Relaxed structures: Ge5C3

In Ge5C3, every Ge atom was replaced by Si or Sn. Each began in the structure of Ge5C3, and the atoms and the lattice relaxed within its symmetry.

Ge5C3 (P-4m2), unstable to distortion according to a learned potential, relaxed in PBEsol (VASP):
{"group": "P-4m2", "cell": {"a": 3.412, "c": 10.15}, "sites": [["C", "1b", 0.5, 0.5, 0], ["C", "2g", 0, 0.5, 0.9269], ["Ge", "1c", 0.5, 0.5, 0.5], ["Ge", "2e", 0, 0, 0.174], ["Ge", "2g", 0, 0.5, 0.3407]]}

Ge5C3 (P-4m2), unstable to distortion according to a learned potential, relaxed in WC (GPAW):
{"group": "P-4m2", "cell": {"a": 3.421, "c": 10.187}, "sites": [["C", "1b", 0.5, 0.5, 0], ["C", "2g", 0, 0.5, 0.9276], ["Ge", "1c", 0.5, 0.5, 0.5], ["Ge", "2e", 0, 0, 0.1738], ["Ge", "2g", 0, 0.5, 0.3405]]}

Si5C3 (P-4m2), unstable to distortion according to a learned potential, relaxed in r2SCAN (VASP):
{"group": "P-4m2", "cell": {"a": 3.29, "c": 9.866}, "sites": [["C", "1b", 0.5, 0.5, 0], ["C", "2g", 0, 0.5, 0.9132], ["Si", "1c", 0.5, 0.5, 0.5], ["Si", "2e", 0, 0, 0.1857], ["Si", "2g", 0, 0.5, 0.3455]]}

Si5C3 (P-4m2), unstable to distortion according to a learned potential, relaxed in PBEsol (VASP):
{"group": "P-4m2", "cell": {"a": 3.252, "c": 9.926}, "sites": [["C", "1b", 0.5, 0.5, 0], ["C", "2g", 0, 0.5, 0.9174], ["Si", "1c", 0.5, 0.5, 0.5], ["Si", "2e", 0, 0, 0.1819], ["Si", "2g", 0, 0.5, 0.3436]]}

Si5C3 (P-4m2), unstable to distortion according to a learned potential, relaxed in WC (GPAW):
{"group": "P-4m2", "cell": {"a": 3.261, "c": 9.906}, "sites": [["C", "1b", 0.5, 0.5, 0], ["C", "2g", 0, 0.5, 0.917], ["Si", "1c", 0.5, 0.5, 0.5], ["Si", "2e", 0, 0, 0.1824], ["Si", "2g", 0, 0.5, 0.3438]]}

Si5C3 (P-4m2), held on the lattice of Ge5C3, relaxed in r2SCAN (VASP):
{"group": "P-4m2", "cell": {"a": 3.44, "c": 10.141}, "sites": [["C", "1b", 0.5, 0.5, 0], ["C", "2g", 0, 0.5, 0.9087], ["Si", "1c", 0.5, 0.5, 0.5], ["Si", "2e", 0, 0, 0.1899], ["Si", "2g", 0, 0.5, 0.3479]]}

Si5C3 (P-4m2), held on the lattice of Ge5C3, relaxed in PBEsol (VASP):
{"group": "P-4m2", "cell": {"a": 3.412, "c": 10.148}, "sites": [["C", "1b", 0.5, 0.5, 0], ["C", "2g", 0, 0.5, 0.9141], ["Si", "1c", 0.5, 0.5, 0.5], ["Si", "2e", 0, 0, 0.184], ["Si", "2g", 0, 0.5, 0.3451]]}

Si5C3 (P-4m2), held on the lattice of Ge5C3, relaxed in WC (GPAW):
{"group": "P-4m2", "cell": {"a": 3.42, "c": 10.191}, "sites": [["C", "1b", 0.5, 0.5, 0], ["C", "2g", 0, 0.5, 0.9135], ["Si", "1c", 0.5, 0.5, 0.5], ["Si", "2e", 0, 0, 0.1847], ["Si", "2g", 0, 0.5, 0.3454]]}
